Relaxed structures from a DFT study of Er on Ga's site in Ga2O3 (C2/m)

They can include metastable forms and reference structures, such as a clean host or a free molecule. Learned potentials proposed many of the starting structures, and made any amorphous part.

A periodic cell (ErGa31O48), relaxed in r2SCAN:
80
Lattice="7.5168 1.5199 -5.6385 -6.1282 7.5993 -0.0024 4.7396 7.5993 5.6432" pbc="T T T"
O 3.413 6.084 -5.302
Ga 5.272 3.082 -4.597
Ga 5.292 6.098 -4.607
O 7.131 3.232 -4.294
O 1.012 7.423 -4.285
Ga 2.104 6.001 -3.966
Er 2.14 9.132 -3.967
O 4.88 7.639 -3.463
O 5.017 1.525 -3.447
O 4.881 4.601 -3.429
O 2.596 3.039 -2.222
O 2.57 6.087 -2.188
O 8.706 7.613 -2.2
O 2.568 12.159 -2.21
O 2.672 9.121 -1.976
Ga 5.422 4.568 -1.672
Ga -0.659 6.065 -1.687
Ga 5.383 7.606 -1.683
Ga -0.674 9.128 -1.668
Ga 5.384 10.631 -1.675
O 0.321 4.54 -1.376
O 6.416 6.097 -1.401
O 0.318 7.601 -1.383
O 6.404 9.117 -1.397
O 0.317 10.655 -1.395
O 6.408 12.142 -1.387
Ga 2.253 1.51 -1.117
Ga 8.331 6.081 -1.063
Ga 2.223 4.554 -1.048
Ga 2.213 7.585 -0.961
Ga 8.323 9.118 -1.036
Ga 2.211 10.661 -0.972
O -1.989 6.049 -0.384
O -1.994 9.16 -0.373
O 4.073 13.659 -0.365
O 4.097 4.557 -0.349
O 4.112 7.572 -0.309
O 10.226 9.12 -0.342
O 4.106 10.66 -0.308
O -3.938 7.599 0.15
O 2.035 3.045 0.346
O 8.156 7.599 0.332
O 2.035 6.07 0.37
O 2.027 9.124 0.436
O 8.148 10.627 0.359
O 2.022 12.165 0.357
Ga -2.159 7.602 0.975
Ga -2.221 10.636 1.045
Ga 3.89 15.165 1.044
Ga 3.924 6.068 1.062
Ga 3.913 9.117 1.076
Ga 3.92 12.151 1.062
O -0.323 4.633 1.388
O 5.824 6.06 1.369
O -0.293 7.622 1.374
O 5.817 9.102 1.371
O -0.317 10.637 1.382
O 5.824 12.114 1.387
Ga 6.811 7.582 1.615
Ga 0.697 3.138 1.656
Ga 0.711 6.118 1.677
Ga 0.69 9.138 1.709
Ga 6.818 10.606 1.662
Ga 0.69 12.149 1.656
O 3.556 4.553 2.216
O 3.554 7.586 2.219
O -2.623 9.091 2.181
O 3.56 10.635 2.231
O 3.515 13.649 2.213
O 1.237 15.199 3.344
O 1.167 12.139 3.421
O 1.172 9.118 3.466
Ga 4.034 7.592 3.982
Ga 4.042 10.625 4.001
Ga -2.086 12.161 3.99
O 5.057 9.104 4.264
O -1.072 13.682 4.258
Ga 0.868 13.684 4.518
Ga 0.797 10.643 4.601
O 2.68 10.66 5.278

A periodic cell (ErGa31O48, charge +2), relaxed in r2SCAN:
80
Lattice="7.5168 1.5199 -5.6385 -6.1282 7.5993 -0.0024 4.7396 7.5993 5.6432" pbc="T T T"
O 3.392 6.077 -5.295
Ga 5.365 3.068 -4.585
Ga 5.236 6.113 -4.6
O 7.228 3.187 -4.303
Ga 2.187 6.065 -3.902
O 1.425 7.837 -3.926
Er 2.815 9.727 -3.749
O 4.769 7.742 -3.462
O 5.017 1.526 -3.412
O 4.912 4.6 -3.436
O 1.603 8.471 -2.585
O 2.598 3.008 -2.24
O 8.776 7.614 -2.173
O 2.537 12.121 -2.234
O 2.528 5.973 -2.125
Ga 5.397 4.567 -1.67
Ga 5.406 7.607 -1.719
Ga -0.548 9.053 -1.671
Ga 5.476 10.619 -1.673
Ga -0.701 5.971 -1.636
O 0.293 4.46 -1.359
O 6.417 6.095 -1.408
O 6.444 9.097 -1.375
O 0.333 10.662 -1.391
O 6.447 12.132 -1.402
Ga 2.267 1.458 -1.205
Ga 8.336 6.131 -1.053
Ga 2.191 4.443 -1.026
O 0.14 7.46 -1.002
Ga 8.36 9.145 -1.037
Ga 2.082 7.409 -0.93
Ga 2.102 10.846 -0.788
O 4.006 7.642 -0.452
O 4.021 10.594 -0.476
O -2.049 6.003 -0.368
O -1.956 9.162 -0.385
O 4.083 4.539 -0.344
O 10.262 9.095 -0.317
O 4.118 13.688 -0.319
O -3.947 7.612 0.097
O 1.989 9.137 0.245
O 8.164 7.604 0.331
O 2.015 2.998 0.405
O 2.031 6.013 0.425
O 8.199 10.624 0.354
O 2.036 12.274 0.437
Ga -2.03 7.578 0.828
Ga 3.927 9.107 0.983
Ga -2.199 10.634 1.014
Ga 3.867 15.258 1.047
Ga 3.902 6.046 1.068
Ga 3.986 12.217 1.081
O 5.786 6.095 1.335
O 5.814 9.149 1.312
O -0.395 4.748 1.42
O -0.285 10.647 1.365
O 5.879 12.189 1.351
Ga 0.57 3.248 1.617
Ga 6.785 7.617 1.577
O -0.294 7.668 1.556
Ga 6.846 10.64 1.633
Ga 0.725 6.165 1.729
Ga 0.749 9.169 1.688
Ga 0.634 12.196 1.708
O 3.563 10.651 2.134
O 3.587 4.523 2.219
O 3.546 7.603 2.17
O -2.635 9.061 2.191
O 3.738 13.747 2.214
O 1.235 15.145 3.293
O 1.255 9.135 3.444
O 1.185 12.158 3.436
Ga 4.011 10.566 3.94
Ga 4.041 7.577 3.964
Ga -2.083 12.132 3.987
O 5.064 9.081 4.179
O -1.118 13.657 4.348
Ga 0.806 13.686 4.53
Ga 0.836 10.638 4.614
O 2.703 10.653 5.278

A periodic cell (ErGa31O48), relaxed in r2SCAN:
80
Lattice="7.5168 1.5199 -5.6385 -6.1282 7.5993 -0.0024 4.7396 7.5993 5.6432" pbc="T T T"
O 3.418 6.065 -5.29
Ga 5.296 3.012 -4.608
Ga 5.321 6.009 -4.595
O 7.201 3.056 -4.271
O 1.065 7.574 -4.266
Ga 8.227 4.557 -3.976
Ga 2.09 6.07 -3.987
Ga 2.021 9.113 -4.002
O 4.943 1.502 -3.449
O 4.94 4.503 -3.436
O 4.869 7.368 -3.316
O 2.551 3.043 -2.221
O 2.525 6.076 -2.21
O 8.734 7.577 -2.169
O 2.576 9.108 -2.241
O 2.552 12.158 -2.201
Ga 5.442 4.533 -1.674
Ga -0.705 6.06 -1.68
Ga -0.712 9.123 -1.68
Ga 5.438 7.537 -1.594
Ga 5.442 10.699 -1.597
O 6.408 9.117 -1.501
O 0.294 4.548 -1.382
O 0.271 7.596 -1.365
O 0.317 10.621 -1.39
O 6.447 6.038 -1.329
O 6.444 12.201 -1.339
Ga 2.193 1.53 -1.054
Ga 2.205 4.558 -1.063
Ga 2.196 7.597 -1.063
Ga 8.33 9.118 -1.062
Ga 2.223 10.632 -1.066
Ga 8.342 6.062 -1.027
O 4.109 4.577 -0.366
O -2.047 5.964 -0.399
O 10.222 9.112 -0.351
O -2.05 9.231 -0.403
O 4.092 7.605 -0.335
O 4.1 10.644 -0.331
O 4.093 13.665 -0.349
O 2.024 3.057 0.339
O 2.071 6.062 0.324
O -4.226 7.599 0.284
O 8.155 7.605 0.344
O 2.073 9.138 0.314
O 8.144 10.621 0.339
O 2.038 12.149 0.356
Ga 3.939 6.104 1.034
Ga 3.937 9.125 1.044
Ga -2.201 10.704 1.026
Ga 3.912 15.185 1.035
Ga 3.911 12.154 1.057
Er -2.179 7.597 1.179
O 5.845 9.113 1.334
O -0.279 4.572 1.397
O 5.838 6.096 1.384
O -0.065 7.601 1.409
O -0.282 10.632 1.38
O 5.817 12.153 1.379
Ga 0.82 6.037 1.687
Ga 6.852 7.604 1.677
Ga 0.817 9.167 1.677
Ga 6.823 10.642 1.658
Ga 0.699 12.167 1.655
O 3.554 4.61 2.194
O 3.54 7.614 2.201
O 3.543 10.631 2.208
O 3.539 13.674 2.197
O -2.647 9.349 2.319
O 1.168 12.156 3.424
O 1.198 15.202 3.439
O 1.211 9.14 3.462
Ga 4.031 7.601 3.972
Ga 4.029 10.638 3.979
Ga -2.105 12.17 3.964
O 5.03 9.122 4.229
O -1.102 13.68 4.243
Ga 0.825 10.655 4.601
Ga 0.806 13.669 4.584
O 2.706 10.617 5.296

A periodic cell (ErGa31O48, charge +2), relaxed in r2SCAN:
80
Lattice="7.5168 1.5199 -5.6385 -6.1282 7.5993 -0.0024 4.7396 7.5993 5.6432" pbc="T T T"
O 3.448 6.071 -5.272
Ga 5.403 5.871 -4.828
Ga 5.336 3 -4.624
O 7.234 3.068 -4.284
O 1.096 7.589 -4.306
Ga 8.23 4.577 -3.974
Ga 2.061 6.061 -4.016
Ga 2.096 9.118 -4.031
O 4.988 1.51 -3.459
O 4.957 4.595 -3.502
O 4.691 8.356 -3.066
O 4.675 9.873 -3.068
O 2.537 3.071 -2.219
O 2.46 6.143 -2.222
O 2.189 9.097 -2.185
O 2.617 12.153 -2.214
O 8.854 7.543 -2.132
Ga 5.446 4.659 -1.752
Ga -0.578 9.212 -1.752
Ga -0.686 6.001 -1.749
O 6.449 6.171 -1.499
Ga 5.485 7.696 -1.454
Ga 5.481 10.573 -1.476
O 6.395 12.121 -1.48
O 0.295 4.512 -1.37
O 0.275 10.767 -1.331
O 6.546 9.134 -1.176
Ga 2.172 1.538 -1.095
Ga 2.184 4.597 -1.106
O 0.051 7.582 -1.102
Ga 2.185 10.654 -1.051
Ga 8.356 6.062 -1.012
Ga 2.11 7.609 -1.004
Ga 8.43 9.102 -1.038
O 4.099 4.71 -0.462
O -2.016 9.389 -0.478
O -2.048 5.813 -0.449
O 4.114 13.623 -0.352
O 4.047 7.643 -0.322
O 10.261 9.1 -0.332
O 4.059 10.609 -0.326
O -4.144 7.587 0.249
O 2.037 6.072 0.327
O 2.005 12.161 0.343
O 2.077 3.034 0.378
O 8.198 7.573 0.372
O 2.02 9.139 0.353
O 8.192 10.654 0.371
Er -1.889 7.611 0.686
Ga -2.129 10.871 0.776
Ga 3.928 6.152 1.031
Ga 3.916 12.144 1.023
Ga 3.95 15.176 1.017
Ga 3.907 9.125 1.076
O 5.839 6.096 1.32
O 5.832 12.126 1.325
O -0.306 4.612 1.409
O 5.821 9.093 1.433
O -0.351 10.575 1.412
Ga 6.841 10.617 1.649
Ga 0.66 12.144 1.644
O -0.086 7.583 1.703
Ga 6.876 7.592 1.685
Ga 0.829 9.156 1.75
Ga 0.862 6.034 1.755
O 3.566 4.56 2.118
O 3.5 7.606 2.213
O 3.514 10.648 2.187
O 3.577 13.663 2.167
O 1.112 12.123 3.417
O 1.274 9.138 3.502
O 1.249 15.174 3.454
Ga 4.063 10.59 3.918
Ga -2.153 12.12 3.911
Ga 4.038 7.568 3.968
O 5.038 9.084 4.226
O -1.133 13.624 4.195
Ga 0.79 10.618 4.59
Ga 0.738 13.641 4.561
O 2.735 10.543 5.223

A periodic cell (ErGa63O96), relaxed in r2SCAN:
160
Lattice="0 -12.1589 0 10.8679 0 5.6456 -2.7772 -6.0795 11.2817" pbc="T T T"
O -0.317 -10.614 1.384
O -0.292 -7.594 1.383
O -0.292 -4.562 1.382
O -0.318 -1.54 1.383
Ga 0.632 -12.157 1.649
Ga 0.711 -9.111 1.668
Ga 0.713 -6.077 1.664
Ga 0.71 -3.044 1.667
O 3.576 -7.562 2.208
O 3.575 -4.598 2.209
O 3.491 -10.425 2.324
O 3.49 -1.735 2.325
O 1.194 -12.16 3.411
O 1.156 -9.115 3.446
O 1.183 -6.081 3.439
O 1.155 -3.047 3.446
Ga 4.048 -7.589 3.979
Ga 4.048 -4.571 3.979
Ga 4.049 -10.583 4.054
Ga 4.049 -1.575 4.055
O 5.024 -12.159 4.165
O 5.069 -9.087 4.315
O 5.054 -6.08 4.276
O 5.067 -3.073 4.315
Ga 0.823 -13.678 4.587
Ga 6.95 -12.158 4.597
Ga 0.823 -10.642 4.587
Ga 6.967 -9.1 4.617
Ga 0.818 -7.599 4.597
Ga 6.959 -6.08 4.603
Ga 0.819 -4.563 4.596
Ga 6.964 -3.059 4.618
O 2.7 -13.676 5.32
O 8.837 -12.159 5.301
O 2.7 -10.641 5.32
O 8.838 -9.11 5.304
O 2.711 -7.604 5.286
O 8.839 -6.081 5.298
O 2.711 -4.555 5.286
O 8.837 -3.05 5.304
O 0.648 -12.159 5.988
O 6.764 -10.647 5.998
O 0.65 -9.121 5.995
O 6.787 -7.593 6.007
O 0.657 -6.08 5.993
O 6.786 -4.567 6.007
O 0.649 -3.037 5.995
O 6.764 -1.512 5.999
Ga 2.523 -12.159 6.708
Ga 8.652 -10.635 6.694
Ga 2.528 -9.118 6.699
Ga 8.671 -7.597 6.701
Ga 2.541 -6.079 6.683
Ga 8.671 -4.565 6.7
Ga 2.527 -3.04 6.699
Ga 8.65 -1.524 6.694
O -1.687 -13.672 7.006
O 4.445 -12.156 6.991
O -1.687 -10.64 7.006
O 4.44 -9.12 7.028
O -1.67 -7.591 7.014
O 4.445 -6.077 7.02
O -1.67 -4.562 7.013
O 4.44 -3.034 7.028
Ga -0.69 -15.189 7.295
Ga 5.439 -13.674 7.313
Ga -0.689 -12.156 7.298
Ga 5.439 -10.637 7.313
Ga -0.689 -9.122 7.295
Ga 5.443 -7.597 7.302
Ga -0.666 -6.076 7.311
Ga 5.443 -4.556 7.303
O 2.176 -7.597 7.842
O 2.175 -4.562 7.842
O 2.17 -13.679 7.861
O 8.303 -12.16 7.852
O 2.17 -10.639 7.861
O 8.291 -9.118 7.854
O 8.305 -6.081 7.855
O 8.291 -3.044 7.853
O -0.232 -15.184 9.066
O 5.929 -13.673 9.077
O -0.213 -12.159 9.07
O 5.928 -10.646 9.078
O -0.231 -9.133 9.066
O 5.917 -7.596 9.074
O -0.192 -6.079 9.082
O 5.918 -4.564 9.074
Ga 2.662 -13.683 9.628
Ga 8.777 -12.164 9.625
Ga 2.661 -10.643 9.628
Ga 8.794 -9.129 9.618
Ga 2.656 -7.62 9.612
Ga 8.786 -6.085 9.623
Ga 2.656 -4.543 9.612
Ga 8.794 -3.04 9.617
O 3.67 -15.194 9.907
O 9.784 -13.675 9.905
O 3.66 -12.162 9.902
O 9.785 -10.651 9.905
O 3.668 -9.129 9.908
O 9.779 -7.604 9.913
O 3.63 -6.081 9.928
O 9.779 -4.564 9.912
Ga -0.59 -16.704 10.224
Ga 5.579 -15.196 10.228
Ga -0.58 -13.674 10.231
Ga 5.565 -12.16 10.241
Ga -0.579 -10.643 10.231
Ga 5.577 -9.124 10.229
Ga -0.589 -7.613 10.223
Ga 5.558 -6.08 10.236
O 1.306 -16.607 10.885
O 7.465 -15.189 10.925
O 1.322 -13.661 10.929
O 7.447 -12.16 10.931
O 1.321 -10.658 10.928
O 7.464 -9.131 10.926
O 1.305 -7.709 10.884
O 7.455 -6.081 10.927
O -0.749 -15.179 11.629
O 5.394 -13.679 11.634
O -0.742 -12.158 11.628
O 5.394 -10.64 11.634
O -0.75 -9.138 11.629
O 5.432 -7.622 11.617
O -0.867 -6.08 11.575
O 5.434 -4.538 11.616
Ga 1.156 -15.138 12.324
Ga 7.277 -13.678 12.327
Ga 1.156 -12.159 12.318
Ga 7.277 -10.642 12.328
Ga 1.152 -9.181 12.324
Ga 7.302 -7.6 12.319
Ga 7.303 -4.56 12.318
Er 1.178 -6.079 12.458
O 3.083 -15.207 12.677
O 3.071 -12.157 12.654
O 3.079 -9.108 12.678
O 3.283 -6.078 12.704
Ga 4.068 -10.64 12.95
Ga 4.174 -16.674 12.976
Ga 4.068 -13.672 12.95
Ga 4.172 -7.641 12.978
O 6.908 -15.202 13.48
O 6.912 -12.16 13.486
O 6.908 -9.118 13.48
O 6.911 -6.08 13.479
O 4.55 -13.673 14.723
O 4.549 -10.645 14.723
O 4.571 -16.698 14.761
O 4.571 -7.62 14.761
Ga 7.377 -15.195 15.257
Ga 7.382 -12.162 15.261
Ga 7.377 -9.129 15.258
Ga 7.384 -6.083 15.26
O 8.372 -16.712 15.528
O 8.379 -13.679 15.544
O 8.379 -10.644 15.544
O 8.373 -7.612 15.528

A periodic cell (ErGa31O48), relaxed in HSE06:
80
Lattice="7.5168 1.5199 -5.6385 -6.1282 7.5993 -0.0024 4.7396 7.5993 5.6432" pbc="T T T"
O 3.42 6.064 -5.282
Ga 5.302 3.01 -4.608
Ga 5.327 6.005 -4.592
O 7.207 3.052 -4.273
O 1.07 7.57 -4.268
Ga 8.223 4.553 -3.974
Ga 2.088 6.068 -3.985
Ga 2.012 9.109 -4.003
O 4.964 1.498 -3.453
O 4.96 4.5 -3.437
O 4.882 7.359 -3.314
O 2.532 3.05 -2.22
O 2.506 6.076 -2.205
O 8.715 7.576 -2.163
O 2.558 9.104 -2.242
O 2.537 12.155 -2.2
Ga 5.449 4.538 -1.674
Ga -0.704 6.059 -1.683
Ga -0.707 9.13 -1.685
Ga 5.441 7.537 -1.594
Ga 5.443 10.698 -1.601
O 6.399 9.117 -1.494
O 0.287 4.55 -1.381
O 0.257 7.597 -1.363
O 0.312 10.623 -1.389
O 6.445 6.04 -1.325
O 6.438 12.197 -1.336
Ga 2.177 1.538 -1.062
Ga 2.199 4.559 -1.056
Ga 2.186 7.597 -1.061
Ga 8.325 9.118 -1.057
Ga 2.217 10.631 -1.068
Ga 8.341 6.058 -1.025
O 4.111 4.579 -0.374
O -2.056 5.958 -0.415
O 10.222 9.112 -0.358
O -2.057 9.24 -0.419
O 4.096 13.663 -0.361
O 4.089 7.607 -0.343
O 4.099 10.643 -0.339
O 2.026 3.057 0.349
O 2.074 6.063 0.334
O -4.229 7.598 0.283
O 2.076 9.141 0.32
O 8.147 10.62 0.349
O 8.154 7.604 0.354
O 2.042 12.148 0.364
Ga 3.946 6.109 1.033
Ga 3.941 9.125 1.046
Ga -2.194 10.715 1.027
Ga 3.914 15.18 1.031
Ga 3.919 12.154 1.054
Er -2.161 7.595 1.185
O 5.849 9.115 1.337
O -0.268 4.57 1.396
O 5.846 6.095 1.382
O -0.047 7.6 1.414
O -0.271 10.627 1.376
O 5.826 12.152 1.38
Ga 0.821 6.035 1.691
Ga 6.844 7.606 1.677
Ga 0.82 9.166 1.682
Ga 6.822 10.64 1.659
Ga 0.695 12.165 1.652
O 3.575 4.618 2.192
O 3.557 7.617 2.2
O 3.56 10.634 2.206
O 3.557 13.671 2.195
O -2.633 9.359 2.315
O 1.149 12.152 3.422
O 1.18 15.205 3.442
O 1.194 9.14 3.467
Ga 4.034 7.603 3.971
Ga 4.029 10.643 3.977
Ga -2.097 12.168 3.962
O 5.016 9.127 4.23
O -1.113 13.681 4.242
Ga 0.818 10.654 4.603
Ga 0.792 13.664 4.575
O 2.703 10.62 5.29

A periodic cell (ErGa31O48, charge +1, net moment 1 μB), relaxed in HSE06:
80
Lattice="7.5168 1.5199 -5.6385 -6.1282 7.5993 -0.0024 4.7396 7.5993 5.6432" pbc="T T T"
O 3.439 6.057 -5.323
Ga 5.3 3.003 -4.615
Ga 5.33 5.987 -4.604
O 7.201 3.056 -4.261
O 1.061 7.585 -4.266
Ga 2.047 6.074 -4.159
Ga 8.213 4.553 -3.957
Ga 2.012 9.121 -3.988
O 4.958 1.498 -3.447
O 4.943 4.496 -3.439
O 4.776 7.289 -3.27
O 2.505 6.104 -2.283
O 2.54 3.044 -2.202
O 8.72 7.583 -2.181
O 2.568 9.114 -2.226
O 2.545 12.163 -2.195
Ga 5.466 4.526 -1.682
Ga -0.718 6.068 -1.679
Ga -0.71 9.12 -1.679
Ga 5.445 7.524 -1.574
Ga 5.445 10.707 -1.58
O 6.388 9.108 -1.542
O 0.339 4.584 -1.403
O 0.3 7.586 -1.402
O 0.316 10.612 -1.382
O 6.454 6.034 -1.336
O 6.442 12.21 -1.327
Ga 2.193 1.509 -1.052
Ga 8.328 9.116 -1.062
Ga 2.223 10.655 -1.058
Ga 2.207 4.475 -0.965
Ga 8.351 6.069 -1.03
Ga 2.174 7.693 -0.97
O 4.102 4.59 -0.399
O -2.044 5.96 -0.399
O 10.224 9.117 -0.359
O -2.046 9.212 -0.395
O 4.105 13.67 -0.358
O 4.073 7.596 -0.346
O 4.102 10.643 -0.322
O 2.072 6.064 0.287
O -4.232 7.586 0.293
O 8.152 7.61 0.34
O 8.149 10.623 0.342
O 2.027 3.036 0.374
O 2.079 9.166 0.351
O 2.046 12.156 0.359
Ga 3.96 6.116 1.039
Ga -2.182 10.7 1.043
Ga 3.899 15.188 1.03
Ga 3.953 9.145 1.077
Ga 3.91 12.159 1.059
Er -2.194 7.569 1.235
O 5.862 9.119 1.328
O -0.271 4.576 1.388
O 5.853 6.1 1.372
O -0.052 7.596 1.368
O -0.275 10.641 1.376
O 5.827 12.145 1.401
Ga 0.703 12.173 1.645
Ga 0.825 6.039 1.676
Ga 6.851 7.608 1.673
Ga 0.791 9.169 1.685
Ga 6.845 10.635 1.67
O 3.572 4.622 2.175
O 3.566 7.62 2.199
O 3.575 10.65 2.223
O 3.558 13.677 2.197
O -2.63 9.367 2.334
O 1.168 12.157 3.41
O 1.198 15.2 3.434
O 1.188 9.131 3.459
Ga -2.102 12.174 3.946
Ga 4.042 7.608 3.976
Ga 4.065 10.653 3.983
O 5.036 9.128 4.236
O -1.105 13.681 4.241
Ga 0.835 10.649 4.571
Ga 0.805 13.67 4.555
O 2.723 10.626 5.28

A periodic cell (ErGa31O48, charge +2), relaxed in HSE06:
80
Lattice="7.5168 1.5199 -5.6385 -6.1282 7.5993 -0.0024 4.7396 7.5993 5.6432" pbc="T T T"
O 3.451 6.068 -5.27
Ga 5.415 5.854 -4.849
Ga 5.337 2.993 -4.627
O 7.237 3.066 -4.289
O 1.099 7.587 -4.308
Ga 8.228 4.572 -3.976
Ga 2.065 6.065 -4.017
Ga 2.08 9.118 -4.019
O 5.004 1.507 -3.466
O 4.98 4.593 -3.512
O 4.703 8.37 -3.032
O 4.688 9.852 -3.036
O 2.513 3.073 -2.213
O 2.446 6.146 -2.221
O 2.201 9.099 -2.179
O 2.59 12.152 -2.212
O 8.826 7.541 -2.133
Ga 5.454 4.657 -1.762
Ga -0.679 6.006 -1.751
Ga -0.598 9.213 -1.754
O 6.44 6.168 -1.485
Ga 5.484 10.563 -1.453
O 6.383 12.113 -1.477
O 0.292 4.517 -1.369
Ga 5.494 7.694 -1.431
O 0.268 10.757 -1.349
O 6.549 9.131 -1.167
Ga 2.156 1.542 -1.089
Ga 2.179 4.605 -1.108
O 0.05 7.59 -1.125
Ga 2.176 10.654 -1.05
Ga 8.355 6.06 -1.011
Ga 2.117 7.614 -1.002
Ga 8.429 9.1 -1.035
O 4.103 4.717 -0.478
O -2.046 5.799 -0.464
O -2.025 9.401 -0.487
O 4.114 13.618 -0.366
O 4.055 7.645 -0.311
O 10.256 9.097 -0.341
O 4.057 10.611 -0.321
O 2.044 6.076 0.332
O -4.166 7.583 0.256
O 2.004 12.159 0.348
O 2.077 3.039 0.388
O 8.201 7.569 0.382
O 2.025 9.141 0.361
O 8.191 10.658 0.378
Er -1.9 7.607 0.687
Ga -2.123 10.89 0.755
Ga 3.935 6.161 1.04
Ga 3.923 12.144 1.021
Ga 3.953 15.17 1.014
Ga 3.913 9.127 1.083
O 5.846 6.1 1.329
O 5.842 12.132 1.326
O -0.297 4.605 1.402
O 5.835 9.097 1.428
O -0.345 10.583 1.397
Ga 0.656 12.146 1.642
Ga 0.861 6.028 1.75
O -0.062 7.582 1.678
Ga 6.876 7.595 1.688
Ga 0.825 9.162 1.744
Ga 6.839 10.624 1.652
O 3.589 4.565 2.112
O 3.522 7.612 2.219
O 3.538 10.65 2.188
O 3.6 13.66 2.164
O 1.086 12.121 3.417
O 1.246 9.138 3.499
O 1.226 15.177 3.46
Ga 4.069 10.595 3.917
Ga -2.146 12.115 3.906
Ga 4.04 7.569 3.973
O 5.03 9.087 4.229
O -1.143 13.623 4.198
Ga 0.778 10.614 4.585
Ga 0.726 13.638 4.558
O 2.734 10.533 5.207

A periodic cell (ErGa31O48, charge +2), relaxed in DD-RSH-CAM:
80
Lattice="7.5168 1.5199 -5.6385 -6.1282 7.5993 -0.0024 4.7396 7.5993 5.6432" pbc="T T T"
O 3.453 6.062 -5.267
Ga 5.42 5.846 -4.871
Ga 5.343 2.99 -4.635
O 7.246 3.064 -4.299
O 1.106 7.587 -4.32
Ga 8.222 4.572 -3.977
Ga 2.06 6.066 -4.019
Ga 2.069 9.116 -4.009
O 5.045 1.51 -3.472
O 5.026 4.589 -3.524
O 4.739 8.381 -3.004
O 4.724 9.829 -3.006
O 2.474 3.073 -2.207
O 2.403 6.146 -2.217
O 2.208 9.101 -2.173
O 2.543 12.152 -2.208
O 8.777 7.544 -2.136
Ga 5.466 4.652 -1.769
Ga -0.678 6.014 -1.748
Ga -0.614 9.205 -1.747
O 6.432 6.162 -1.465
O 6.375 12.11 -1.467
O 0.281 4.522 -1.361
Ga 5.501 7.689 -1.411
Ga 5.487 10.558 -1.433
O 0.26 10.744 -1.355
O 6.551 9.127 -1.156
Ga 2.148 1.54 -1.085
Ga 2.167 4.61 -1.105
O 0.048 7.593 -1.137
Ga 8.353 6.059 -1.01
Ga 2.117 7.619 -0.997
Ga 8.425 9.099 -1.029
Ga 2.167 10.654 -1.043
O 4.098 4.709 -0.5
O -2.051 5.808 -0.466
O -2.037 9.389 -0.481
O 10.248 9.098 -0.355
O 4.107 13.62 -0.383
O 4.054 7.645 -0.304
O 4.053 10.615 -0.318
O 2.057 6.079 0.34
O -4.172 7.582 0.268
O 2.081 3.046 0.396
O 8.212 7.564 0.392
O 2.034 9.142 0.369
O 8.2 10.659 0.388
O 2.011 12.158 0.357
Er -1.925 7.603 0.7
Ga -2.119 10.899 0.737
Ga 3.941 6.166 1.039
Ga 3.931 12.146 1.014
Ga 3.959 15.17 1.011
Ga 3.916 9.13 1.086
O 5.853 6.105 1.325
O 5.852 12.131 1.317
O -0.293 4.605 1.39
O 5.844 9.101 1.417
O -0.338 10.589 1.38
O -0.051 7.584 1.632
Ga 0.653 12.151 1.637
Ga 0.853 6.029 1.741
Ga 6.875 7.598 1.684
Ga 0.815 9.164 1.737
Ga 6.841 10.626 1.653
O 3.63 4.572 2.105
O 3.558 7.615 2.222
O 3.578 10.652 2.187
O 3.643 13.657 2.158
O 1.045 12.12 3.419
O 1.198 9.136 3.496
O 1.188 15.177 3.459
Ga 4.079 10.597 3.917
Ga -2.136 12.114 3.902
Ga 4.049 7.569 3.978
O 5.026 9.089 4.237
O -1.148 13.622 4.209
Ga 0.77 10.611 4.586
Ga 0.719 13.637 4.561
O 2.73 10.532 5.189

A periodic cell (ErGa31O48), relaxed in DD-RSH-CAM:
80
Lattice="7.5168 1.5199 -5.6385 -6.1282 7.5993 -0.0024 4.7396 7.5993 5.6432" pbc="T T T"
O 3.421 6.06 -5.272
Ga 5.309 3.009 -4.615
Ga 5.328 5.999 -4.598
O 7.213 3.051 -4.282
O 1.074 7.567 -4.279
Ga 8.219 4.55 -3.977
Ga 2.081 6.067 -3.984
Ga 2.003 9.107 -4.005
O 5.009 1.499 -3.458
O 5.004 4.497 -3.439
O 4.926 7.361 -3.32
O 2.487 3.051 -2.217
O 2.469 6.079 -2.199
O 8.676 7.573 -2.159
O 2.512 9.102 -2.236
O 2.502 12.15 -2.198
Ga 5.454 4.538 -1.669
Ga -0.699 6.057 -1.685
Ga -0.701 9.133 -1.686
Ga 5.446 7.536 -1.592
Ga 5.445 10.697 -1.6
O 6.392 9.117 -1.474
O 0.281 4.551 -1.37
O 0.307 10.624 -1.379
O 6.44 6.039 -1.314
O 0.246 7.597 -1.346
O 6.432 12.196 -1.322
Ga 2.169 1.539 -1.059
Ga 2.18 7.596 -1.051
Ga 8.322 9.117 -1.05
Ga 2.211 10.629 -1.06
Ga 2.193 4.56 -1.05
Ga 8.336 6.055 -1.022
O 4.105 4.577 -0.381
O -2.063 5.949 -0.433
O 10.216 9.113 -0.369
O -2.064 9.249 -0.437
O 4.087 13.664 -0.372
O 4.086 7.603 -0.35
O 4.093 10.644 -0.349
O 2.083 6.06 0.346
O -4.233 7.598 0.289
O 2.084 9.143 0.334
O 2.03 3.061 0.358
O 8.165 7.604 0.365
O 8.155 10.617 0.362
O 2.05 12.152 0.373
Ga 3.952 6.111 1.029
Ga 3.947 9.127 1.039
Ga -2.191 10.718 1.022
Ga 3.925 12.153 1.047
Ga 3.921 15.18 1.025
Er -2.16 7.597 1.149
O 5.854 9.116 1.332
O -0.26 4.569 1.385
O 5.853 6.096 1.371
O -0.036 7.6 1.42
O -0.262 10.629 1.364
O 5.831 12.152 1.37
Ga 0.691 12.167 1.648
Ga 0.818 6.033 1.692
Ga 6.839 7.606 1.669
Ga 0.817 9.168 1.685
Ga 6.816 10.642 1.655
O 3.62 4.618 2.189
O 3.6 7.619 2.198
O 3.6 10.635 2.203
O 3.599 13.67 2.188
O -2.591 9.358 2.309
O 1.103 12.154 3.425
O 1.137 15.207 3.438
O 1.155 9.143 3.474
Ga 4.042 7.604 3.975
Ga 4.033 10.644 3.98
Ga -2.09 12.166 3.966
O 5.009 9.13 4.244
O -1.119 13.68 4.251
Ga 0.81 10.656 4.612
Ga 0.784 13.667 4.578
O 2.695 10.621 5.282
